Relaxed structures: NbW2

In NbW2, one Nb atom in 8 was replaced by Sc or Hf. All runs used one cell of 24 atoms, in which the atoms and the lattice relaxed.

Sc substituting for Nb in NbW2 (Fd-3m), 1 in 8, relaxed in r2SCAN (VASP):
{"group": "P-43m", "cell": {"a": 7.498}, "sites": [["Nb", "3d", 0, 0, 0.5], ["Nb", "4e", 0.2518, 0.2518, 0.7482], ["Sc", "1b", 0.5, 0.5, 0.5], ["W", "4e", 0.1245, 0.1245, 0.1245], ["W", "12i", 0.1243, 0.3745, 0.3745]]}

Sc substituting for Nb in NbW2 (Fd-3m), 1 in 8, relaxed in PBEsol (VASP):
{"group": "P-43m", "cell": {"a": 7.453}, "sites": [["Nb", "3d", 0, 0, 0.5], ["Nb", "4e", 0.2515, 0.2515, 0.7485], ["Sc", "1b", 0.5, 0.5, 0.5], ["W", "4e", 0.1246, 0.1246, 0.1246], ["W", "12i", 0.1242, 0.3745, 0.3745]]}

Hf substituting for Nb in NbW2 (Fd-3m), 1 in 8, relaxed in r2SCAN (VASP):
{"group": "P-43m", "cell": {"a": 7.497}, "sites": [["Hf", "1b", 0.5, 0.5, 0.5], ["Nb", "3d", 0, 0, 0.5], ["Nb", "4e", 0.2511, 0.2511, 0.7489], ["W", "4e", 0.1246, 0.1246, 0.1246], ["W", "12i", 0.1243, 0.3745, 0.3745]]}

Hf substituting for Nb in NbW2 (Fd-3m), 1 in 8, relaxed in PBEsol (VASP):
{"group": "P-43m", "cell": {"a": 7.453}, "sites": [["Hf", "1b", 0.5, 0.5, 0.5], ["Nb", "3d", 0, 0, 0.5], ["Nb", "4e", 0.2507, 0.2507, 0.7493], ["W", "4e", 0.1246, 0.1246, 0.1246], ["W", "12i", 0.1242, 0.3745, 0.3745]]}
